Crystal record: CaY2Au2AgIn3 (Ima2)

CaY2Au2AgIn3 was built from CaY2Au2AgIn3 (Amm2) by rearranging the Ca and Y atoms into a pattern of space group Ima2.

The geometry is from r2SCAN (our DFT code, 500 eV cutoff) under symmetry constraints. Single-point runs followed with the hybrid HSE06 (our DFT code). Values from PBEsol (our DFT code) and the machine-learned potential PET-MAD-S 1.6 follow a separate relaxation.

Computing times, on virtual CPUs of a shared AMD EPYC server
Method | k-points | One run
r2SCAN (our DFT code) | 5×5×5 | 2.7 min on 2 CPUs
r2SCAN (VASP) | 5×5×5 | not given
PBEsol (our DFT code) | 5×5×5 | 3 min on 1 CPU
r2SCAN+rVV10+SOC (our DFT code) | 5×5×5 | 2.7 min on 6 CPUs
HSE06 (our DFT code) | 5×5×5 | 96 s on 16 CPUs
HISS (our DFT code) | 5×5×5 | 1.9 min on 16 CPUs
PET-MAD-S 1.6 | n/a | under 1 s on 1 CPU
One run is the wall time to compute the 18-atom cell from scratch, at fixed geometry with those k-points, plus any analysis of its bands, orbitals and charges, which differs between methods.

HSE06 tends to make a metal's bands too wide and its moments too large, so a GGA is often nearer to measurement. The density of states is a broadened average over interpolated bands, and can be 20% or more from the value at the Fermi level itself. The k-mesh alone can make changes of about 3% in the density of states, so its trend here is hardly resolved.

{"space_group": "Ima2 (No. 46)", "abc_angstrom": [7.809, 13.564, 7.852], "angles": [90, 90, 90], "sites": [["Y", "4b", 0.25, 0.006, 0.2499], ["Ca", "4b", 0.25, 0.2952, 0.1376], ["Y", "4b", 0.25, 0.7019, 0.1388], ["Ag", "4b", 0.25, 0.4972, 0.3436], ["In", "4a", 0, 0, 0.581], ["In", "8c", 0.0043, 0.6315, 0.4721], ["Au", "8c", 0.5152, 0.1646, 0.34]]}

Property | r2SCAN | HSE06 | PBEsol | PET-MAD-S 1.6
Formation energy (eV/atom) | −0.743 | n/a | −0.692 | −0.738
Volume per atom (Å³) | 23.10 | n/a | 22.44 | 23.12
Bulk modulus (GPa) | n/a | n/a | n/a | 67
Density of states within 0.4 eV of E_F (states/eV per atom) | 0.43 | 0.38 | 0.46 | n/a

It has no band gap in r2SCAN. It has none in HSE06 or HISS either.

At 0 K, PET-MAD-S 1.6 finds no imaginary vibration at the zone centre.